Relaxed structures: Mg2Ge3O8

In Mg2Ge3O8, one Mg atom in 4 (4-fold site) was replaced by Cu or Zn. All runs used one cell of 26 atoms, in which the atoms and the lattice relaxed.

Mg2Ge3O8 (P63mc), relaxed in r2SCAN:
{"group": "P6_3mc", "cell": {"a": 5.749, "c": 9.318}, "sites": [["Ge", "6c", 0.1629, 0.3259, 0.2457], ["Mg", "2b", "1/3", "2/3", 0.5284], ["Mg", "2b", "1/3", "2/3", 0.919], ["O", "2a", 0, 0, 0.3554], ["O", "2b", "1/3", "2/3", 0.1344], ["O", "6c", 0.039, 0.5195, 0.3609], ["O", "6c", 0.1608, 0.3216, 0.6455]]}

Mg2Ge3O8 (P63mc), relaxed in PBEsol:
{"group": "P6_3mc", "cell": {"a": 5.772, "c": 9.335}, "sites": [["Ge", "6c", 0.1629, 0.3259, 0.2456], ["Mg", "2b", "1/3", "2/3", 0.5284], ["Mg", "2b", "1/3", "2/3", 0.9171], ["O", "2a", 0, 0, 0.3563], ["O", "2b", "1/3", "2/3", 0.1336], ["O", "6c", 0.0397, 0.5199, 0.3616], ["O", "6c", 0.1612, 0.3224, 0.6455]]}

Mg2Ge3O8 (P63mc), relaxed in r2SCAN+D3(BJ)-ATM:
{"group": "P6_3mc", "cell": {"a": 5.74, "c": 9.28}, "sites": [["Ge", "6c", 0.1629, 0.3259, 0.2457], ["Mg", "2b", "1/3", "2/3", 0.5284], ["Mg", "2b", "1/3", "2/3", 0.9189], ["O", "2a", 0, 0, 0.356], ["O", "2b", "1/3", "2/3", 0.1342], ["O", "6c", 0.0389, 0.5195, 0.3612], ["O", "6c", 0.1608, 0.3216, 0.6452]]}

Mg2Ge3O8 (P63mc), relaxed in HSE06:
{"group": "P6_3mc", "cell": {"a": 5.739, "c": 9.337}, "sites": [["Ge", "6c", 0.163, 0.326, 0.2457], ["Mg", "2b", "1/3", "2/3", 0.5286], ["Mg", "2b", "1/3", "2/3", 0.9192], ["O", "2a", 0, 0, 0.3543], ["O", "2b", "1/3", "2/3", 0.1349], ["O", "6c", 0.0393, 0.5196, 0.3602], ["O", "6c", 0.1606, 0.3213, 0.6463]]}

Cu substituting for Mg (4-fold site) in Mg2Ge3O8 (P63mc), 1 in 4, spin-polarized, relaxed in r2SCAN:
{"group": "P3m1", "cell": {"a": 5.736, "c": 9.376}, "sites": [["Cu", "1b", "1/3", "2/3", 0.9187], ["Ge", "3d", 0.1632, 0.3263, 0.2462], ["Ge", "3d", 0.3242, 0.1621, 0.7436], ["Mg", "1b", "1/3", "2/3", 0.5273], ["Mg", "1c", "2/3", "1/3", 0.0318], ["Mg", "1c", "2/3", "1/3", 0.4195], ["O", "1a", 0, 0, 0.3554], ["O", "1a", 0, 0, 0.8534], ["O", "1b", "1/3", "2/3", 0.1382], ["O", "1c", "2/3", "1/3", 0.6346], ["O", "3d", 0.0384, 0.5192, 0.362], ["O", "3d", 0.1607, 0.3215, 0.6443], ["O", "3d", 0.3218, 0.1609, 0.1466], ["O", "3d", 0.5194, 0.0389, 0.8601]]}

Cu substituting for Mg (4-fold site) in Mg2Ge3O8 (P63mc), 1 in 4, spin-polarized, relaxed in PBEsol:
{"group": "P3m1", "cell": {"a": 5.755, "c": 9.397}, "sites": [["Cu", "1b", "1/3", "2/3", 0.9169], ["Ge", "3d", 0.1632, 0.3264, 0.246], ["Ge", "3d", 0.324, 0.162, 0.7435], ["Mg", "1b", "1/3", "2/3", 0.5272], ["Mg", "1c", "2/3", "1/3", 0.0323], ["Mg", "1c", "2/3", "1/3", 0.4178], ["O", "1a", 0, 0, 0.3562], ["O", "1a", 0, 0, 0.8542], ["O", "1b", "1/3", "2/3", 0.137], ["O", "1c", "2/3", "1/3", 0.634], ["O", "3d", 0.0391, 0.5196, 0.3626], ["O", "3d", 0.161, 0.3221, 0.6441], ["O", "3d", 0.3226, 0.1613, 0.1465], ["O", "3d", 0.5193, 0.0387, 0.8612]]}

Cu substituting for Mg (4-fold site) in Mg2Ge3O8 (P63mc), 1 in 4, spin-polarized, relaxed in r2SCAN+D3(BJ)-ATM:
{"group": "P3m1", "cell": {"a": 5.726, "c": 9.338}, "sites": [["Cu", "1b", "1/3", "2/3", 0.9186], ["Ge", "3d", 0.1631, 0.3263, 0.2462], ["Ge", "3d", 0.3242, 0.1621, 0.7436], ["Mg", "1b", "1/3", "2/3", 0.5273], ["Mg", "1c", "2/3", "1/3", 0.0316], ["Mg", "1c", "2/3", "1/3", 0.4195], ["O", "1a", 0, 0, 0.356], ["O", "1a", 0, 0, 0.854], ["O", "1b", "1/3", "2/3", 0.1381], ["O", "1c", "2/3", "1/3", 0.6344], ["O", "3d", 0.0383, 0.5192, 0.3623], ["O", "3d", 0.1607, 0.3215, 0.6439], ["O", "3d", 0.3218, 0.1609, 0.1462], ["O", "3d", 0.5194, 0.0388, 0.8603]]}

Zn substituting for Mg (4-fold site) in Mg2Ge3O8 (P63mc), 1 in 4, relaxed in r2SCAN:
{"group": "P3m1", "cell": {"a": 5.75, "c": 9.304}, "sites": [["Ge", "3d", 0.1629, 0.3258, 0.2453], ["Ge", "3d", 0.3247, 0.1624, 0.7455], ["Mg", "1b", "1/3", "2/3", 0.5282], ["Mg", "1c", "2/3", "1/3", 0.03], ["Mg", "1c", "2/3", "1/3", 0.4186], ["O", "1a", 0, 0, 0.3555], ["O", "1a", 0, 0, 0.8555], ["O", "1b", "1/3", "2/3", 0.1345], ["O", "1c", "2/3", "1/3", 0.6351], ["O", "3d", 0.0391, 0.5195, 0.361], ["O", "3d", 0.1607, 0.3214, 0.6454], ["O", "3d", 0.3216, 0.1608, 0.1455], ["O", "3d", 0.5199, 0.0397, 0.8617], ["Zn", "1b", "1/3", "2/3", 0.9166]]}

Zn substituting for Mg (4-fold site) in Mg2Ge3O8 (P63mc), 1 in 4, relaxed in PBEsol:
{"group": "P3m1", "cell": {"a": 5.771, "c": 9.319}, "sites": [["Ge", "3d", 0.1629, 0.3257, 0.2452], ["Ge", "3d", 0.3245, 0.1623, 0.7455], ["Mg", "1b", "1/3", "2/3", 0.5282], ["Mg", "1c", "2/3", "1/3", 0.0302], ["Mg", "1c", "2/3", "1/3", 0.4168], ["O", "1a", 0, 0, 0.3563], ["O", "1a", 0, 0, 0.8565], ["O", "1b", "1/3", "2/3", 0.1332], ["O", "1c", "2/3", "1/3", 0.6345], ["O", "3d", 0.0398, 0.5199, 0.3616], ["O", "3d", 0.161, 0.3219, 0.6451], ["O", "3d", 0.3224, 0.1612, 0.1454], ["O", "3d", 0.5199, 0.0397, 0.8626], ["Zn", "1b", "1/3", "2/3", 0.9147]]}

Zn substituting for Mg (4-fold site) in Mg2Ge3O8 (P63mc), 1 in 4, relaxed in r2SCAN+D3(BJ)-ATM:
{"group": "P3m1", "cell": {"a": 5.741, "c": 9.267}, "sites": [["Ge", "3d", 0.1629, 0.3257, 0.2453], ["Ge", "3d", 0.3247, 0.1624, 0.7455], ["Mg", "1b", "1/3", "2/3", 0.5282], ["Mg", "1c", "2/3", "1/3", 0.0299], ["Mg", "1c", "2/3", "1/3", 0.4185], ["O", "1a", 0, 0, 0.3561], ["O", "1a", 0, 0, 0.8561], ["O", "1b", "1/3", "2/3", 0.1344], ["O", "1c", "2/3", "1/3", 0.6349], ["O", "3d", 0.039, 0.5195, 0.3613], ["O", "3d", 0.1607, 0.3214, 0.645], ["O", "3d", 0.3216, 0.1608, 0.1452], ["O", "3d", 0.5199, 0.0397, 0.8619], ["Zn", "1b", "1/3", "2/3", 0.9166]]}

Zn substituting for Mg (4-fold site) in Mg2Ge3O8 (P63mc), 1 in 4, relaxed in HSE06:
{"group": "P3m1", "cell": {"a": 5.74, "c": 9.333}, "sites": [["Ge", "3d", 0.1629, 0.3259, 0.2456], ["Ge", "3d", 0.325, 0.1625, 0.7453], ["Mg", "1b", "1/3", "2/3", 0.5284], ["Mg", "1c", "2/3", "1/3", 0.0301], ["Mg", "1c", "2/3", "1/3", 0.4189], ["O", "1a", 0, 0, 0.3544], ["O", "1a", 0, 0, 0.854], ["O", "1b", "1/3", "2/3", 0.1355], ["O", "1c", "2/3", "1/3", 0.6353], ["O", "3d", 0.0394, 0.5197, 0.3605], ["O", "3d", 0.1605, 0.321, 0.6459], ["O", "3d", 0.3213, 0.1607, 0.1466], ["O", "3d", 0.5202, 0.0403, 0.8606], ["Zn", "1b", "1/3", "2/3", 0.9173]]}
